Crystal record: Mo3SSe5 (P3m1)

This crystal was modelled from Sn3SSe5 (P3m1; itself made from SnSe2 by substitution) by replacing Sn by Mo.

Method
The geometry is from rev-vdW-DF2 (VASP, 450 eV cutoff) under symmetry constraints.

Computing times, on virtual CPUs of a shared server
Method | k-points | One run
rev-vdW-DF2 (VASP) | 8×8×2 | not given
r2SCAN (GPAW) | 8×8×2 | 11 min on 2 CPUs
One run is the wall time to compute the 9-atom cell from scratch, at fixed geometry with those k-points, plus any analysis of its bands, orbitals and charges, which differs between methods.

The cell's proportions changed by 23% as it relaxed. A machine-learned potential finds that this structure, once disturbed, distorts and gains at least 116 meV per atom. The formation energy's elemental references include the S8 molecule.

Structure
The crystal is trigonal (P3m1). Its primitive cell in JSON:
{"lattice_angstrom": [[3.2726, 0.0, 0.0], [-1.6363, 2.8342, 0.0], [0.0, 0.0, 19.1284]], "species": ["S", "Se", "Se", "Se", "Se", "Se", "Mo", "Mo", "Mo"], "fractional": [[0.0, 0.0, 0.9116], [0.0, 0.0, 0.2431], [0.6667, 0.3333, 0.0824], [0.0, 0.0, 0.5822], [0.6667, 0.3333, 0.423], [0.6667, 0.3333, 0.7619], [0.3333, 0.6667, 0.9909], [0.3333, 0.6667, 0.333], [0.3333, 0.6667, 0.6721]]}

Properties
Formation energy (eV/atom): rev-vdW-DF2 gives −0.505
Volume per atom (Å³): rev-vdW-DF2 gives 19.71

It has no band gap in rev-vdW-DF2.